Relaxed structures: TaNi2

In TaNi2, every Ta atom was replaced by V or W. Each began in the structure of TaNi2, and the atoms and the lattice relaxed within its symmetry.

VNi2 (I4/mmm), held on the lattice of TaNi2, relaxed in PBE (VASP):
{"group": "I4/mmm", "cell": {"a": 3.174, "c": 7.9}, "sites": [["Ni", "4e", 0, 0, 0.3382], ["V", "2a", 0, 0, 0]]}
